Relaxed structures: FeOF

One point defect at a time was put into FeOF: O vacancy; F vacancy; Fe vacancy. The perfect cell has 24 atoms. Its lattice was held, and the atoms relaxed.

FeOF (Pmn21), spin-polarized, relaxed in PBEsol (Quantum ESPRESSO):
{"group": "Pmn2_1", "cell": {"a": 2.983, "b": 4.613, "c": 4.63}, "sites": [["F", "2a", 0, 0.9513, 0.2993], ["Fe", "2a", 0, 0.2956, 0.9987], ["O", "2a", 0, 0.553, 0.702]]}

A neutral O vacancy in FeOF (Pmn21), 24-atom cell, spin-polarized, relaxed in PBEsol (Quantum ESPRESSO):
23
Lattice="0 4.613 -4.6304 0 -4.613 -4.6304 -5.9656 4.613 0" pbc="T T T"
F -0.003 0.305 -7.771
Fe -4.5 1.341 -6.981
Fe -1.578 1.341 -6.966
O -0.003 -2.527 -6.028
O -3.054 2.053 -6.014
F -1.457 -0.123 -5.554
F -1.43 4.322 -5.589
F -4.515 4.49 -5.554
Fe -2.952 -1.365 -4.657
Fe -3.02 3.248 -4.658
Fe -0.003 -1.358 -4.638
Fe -0.003 3.407 -4.458
O -1.444 2.465 -3.801
O -4.528 7.077 -3.801
O -1.473 -2.049 -3.627
O -4.499 2.565 -3.626
F -3.011 0.154 -3.281
F -2.962 4.767 -3.281
F -0.003 0.193 -3.24
Fe -1.473 1.342 -2.351
Fe -4.394 1.342 -2.335
O -2.919 2.054 -1.383
F -4.542 4.322 -0.958

A neutral F vacancy in FeOF (Pmn21), 24-atom cell, spin-polarized, relaxed in PBEsol (Quantum ESPRESSO):
23
Lattice="0 4.613 -4.6304 0 -4.613 -4.6304 -5.9656 4.613 0" pbc="T T T"
O -4.474 2.74 -8.439
F -0.016 0.222 -7.911
Fe -4.474 1.51 -7.118
Fe -1.482 1.333 -6.918
O -5.918 1.994 -6.004
O -3.031 1.994 -6.004
O 0 2.096 -5.979
F -1.456 -0.243 -5.56
F -4.474 4.371 -5.588
F -1.526 4.37 -5.56
Fe -2.867 -1.362 -4.605
Fe -5.94 3.212 -4.639
Fe -3.008 3.212 -4.639
Fe -0.116 3.251 -4.605
O -4.474 2.516 -3.676
O -1.438 -2.091 -3.642
O -1.545 2.522 -3.642
F -2.966 0.222 -3.281
F -5.898 4.841 -3.241
F -3.051 4.841 -3.241
Fe -1.5 1.333 -2.288
Fe -4.474 1.371 -2.273
O -2.983 2.096 -1.348

A neutral Fe vacancy in FeOF (Pmn21), 24-atom cell, spin-polarized, relaxed in PBEsol (Quantum ESPRESSO):
23
Lattice="0 4.613 -4.6304 0 -4.613 -4.6304 -5.9656 4.613 0" pbc="T T T"
F 0 0.23 -7.785
Fe -4.536 1.37 -6.996
Fe -1.539 1.352 -6.872
O 0 -2.554 -6.201
O -3.089 2.066 -6.062
O 0 2.088 -6.003
F -1.676 -0.128 -5.655
F -4.29 4.485 -5.655
F -4.5 -0.216 -5.517
F -1.465 4.397 -5.517
Fe 0 3.312 -4.654
Fe -2.833 -1.365 -4.588
Fe -3.133 3.248 -4.588
O -1.514 2.559 -3.755
O -4.452 7.172 -3.755
O -1.599 -2.252 -3.623
O -4.367 2.361 -3.623
F -2.797 0.226 -3.216
F 0 0.285 -3.174
F -3.169 4.839 -3.216
Fe -1.43 1.37 -2.366
Fe -4.427 1.352 -2.241
O -2.876 2.066 -1.431
